Computed properties of CeTi2O6 (P-31m)

The starting structure is Materials Project mp-1105722.

Structure relaxed by HSE06 in our DFT code. Also run on that structure: LDA+U (VASP; U = 3 eV on Ti d, U = 4.5 eV on Ce f). Relaxed separately: r2SCAN (our DFT code) and the machine-learned potential MACE-MPA-0.

Computing times, on virtual CPUs of a shared AMD EPYC server
Method | k-points | One run
HSE06 (our DFT code) | 6×6×5 | 2.4 min on 2 CPUs
HSE06 (VASP) | 3×3×3 | not given
r2SCAN (our DFT code) | 6×6×5 | 35 s on 1 CPU
LDA+U (VASP) | 6×6×5 | not given
MGGAC (VASP) | 6×6×5 | not given
r2SCAN+rVV10 (our DFT code) | 6×6×5 | 20 s on 1 CPU
HSE12 (our DFT code) | 3×3×3 | 50 s on 1 CPU
MACE-MPA-0 | n/a | under 1 s on 1 CPU
One run is the wall time to compute the 9-atom cell from scratch, at fixed geometry with those k-points, plus any analysis of its bands, orbitals and charges, which differs between methods. Semilocal runs correct the energies, forces and stresses of HSE06 (VASP) and HSE12 (our DFT code) for a coarse k-mesh, and a single run's time leaves them out.

The crystal is trigonal (P-31m). Its primitive cell in POSCAR format:
CeTi2O6
1.0
1.1448 -4.3895 -2.261
1.1448 4.3895 -2.261
4.3106 0 2.1825
O Ti Ce
6 2 1
Direct
0.142 0 0.2801
0.858 0 0.7199
0.5 0.358 0.7199
0.5 0.642 0.2801
0.858 0.358 0.2801
0.142 0.642 0.7199
0.8333 0.6667 0.5
0.1667 0.3333 0.5
0.5 0 0

Ce has 6 O at 2.26 Å; Ti has 6 O at 1.95 Å.

Property | Method and value
Band gap (eV) | HSE06 gives 3.44, r2SCAN gives 1.86, LDA+U gives 2.16
Formation energy (eV/atom) | HSE06 gives −3.340, r2SCAN gives −3.422, MACE-MPA-0 gives −3.325
Volume per atom (Å³) | HSE06 gives 11.94, r2SCAN gives 12.12, MACE-MPA-0 gives 12.38
Bulk modulus (GPa) | MACE-MPA-0 gives 155
Harmonic-mean electron mass (m_e) | LDA+U gives 3.617
Harmonic-mean hole mass (m_e) | r2SCAN gives 3.02, LDA+U gives 2.71
Shear modulus (GPa) | MACE-MPA-0 gives 58
Debye temperature from elasticity (K) | MACE-MPA-0 gives 496
Highest TO phonon at Γ (cm⁻¹) | MACE-MPA-0 gives 667

In HSE06 the gap is direct.

At 0 K, PBEsol in our DFT code finds no imaginary vibration at the zone centre.